Crystal record: Rb2Nb4V2O13 (C2/m)

The starting structure is that of K2Fe2Nb4O13 (C2/m), with Fe replaced by V, and K replaced by Rb.

Method
VASP relaxed the atoms and the lattice in PBE+U, with PBE PAW potentials (O, V_pv, Rb_sv, Nb_pv), a 520 eV cutoff, Gaussian smearing of 0.05 eV, U = 3.25 eV on V d and 6×6×3 k-points along the computed cell's own vectors. r2SCAN was run once at that geometry, with no U, from the same starting spins. The spins are collinear and spin–orbit coupling is left out, so no moment has an orbital part. An atom's moment is the part within a sphere round it, so the atoms' moments needn't add up to the cell's. In a test, such moments on V to Ni lay typically 0.2 to 0.4 μB from measured ordered moments. In a test, a search of spin orders like the one below ended with antiparallel spins for three in four known antiferromagnets, and with parallel ones for seven in eight ferromagnets.

Computing times, on virtual CPUs of a shared Intel Xeon server
Method | k-points | Work | Runs | Total CPU time
PBE+U (VASP) | 6×6×3 | 1 cell of 21 atoms, relaxed | 6 | 5.6 h
r2SCAN (VASP) | 6×6×3 | 1 cell of 21 atoms, fixed geometry | 1 | 1.8 h
A total includes any relaxation, mostly from another method's geometry, and further runs for band edges, spin states, other properties or references, whose cells and meshes can differ.

The PBE+U formation energy is against the pure elements, each relaxed by the same method but with no U on V. It includes the fitted corrections of Wang et al. (2021) that the Materials Project uses: −0.687 eV for each O and −1.700 eV for each V. In a test on known compounds, such values lay typically 0.05 eV per atom from measured enthalpies, and over 0.18 in one case of ten. It doesn't show whether the crystal is stable against other compounds.

Results
Net spin moment of the 21-atom cell: PBE+U gives 0.00 μB, r2SCAN gives 0.00 μB
Formation energy: PBE+U gives −2.797 eV/atom
Volume: PBE+U gives 14.88 Å³ per atom

In PBE+U the state given has antiparallel spins that cancel, and a gap at the computed k-points. Its spins started with sizes of 3 μB on V. The crystal was first relaxed from a start with parallel spins, and one other pattern of signs was then tried at that geometry. That lay 10 meV per atom of V below the first state, so it was relaxed in its turn and is the one given. The first had parallel spins, with a net moment of 5.97 μB for this cell. An order that wasn't tried may lie lower. The relaxation kept the symmetry of the atoms and their starting spins. Any distortions of under 0.02 Å were then averaged out.

Structure
The crystal is monoclinic (C2/m). Its 21-atom cell in fractional coordinates:
a, b, c = 4.046, 8.365, 9.652 Å; α, β, γ = 99.44°, 90°, 104°
O 0.6278 0.2555 0.6118
O 0.3722 0.7445 0.3882
O 0 0 0.5
O 0.6991 0.3983 0.9321
O 0.3009 0.6017 0.0679
O 0.1697 0.3395 0.4246
O 0.8303 0.6605 0.5754
O 0.0694 0.1389 0.8027
O 0.773 0.546 0.2565
O 0.227 0.454 0.7435
O 0.9306 0.8611 0.1973
O 0.1347 0.2693 0.1087
O 0.8653 0.7307 0.8913
V 0.757 0.5139 0.7311
V 0.243 0.4861 0.2689
Rb 0.5541 0.1083 0.2543
Rb 0.4459 0.8917 0.7457
Nb 0.8345 0.6691 0.0672
Nb 0.8789 0.7578 0.4176
Nb 0.1655 0.3309 0.9328
Nb 0.1211 0.2422 0.5824

Spin moments in μB, in the same order of atoms:
PBE+U: 0.00 0.00 0.00 0.00 0.00 0.05 −0.05 0.00 0.00 0.00 0.00 0.02 −0.02 2.53 −2.54 0.00 0.00 0.04 0.06 −0.04 −0.06
r2SCAN: 0.00 0.00 0.00 0.00 0.00 0.05 −0.05 0.00 −0.01 0.01 0.00 0.02 −0.02 2.39 −2.39 0.00 0.00 0.07 0.09 −0.07 −0.09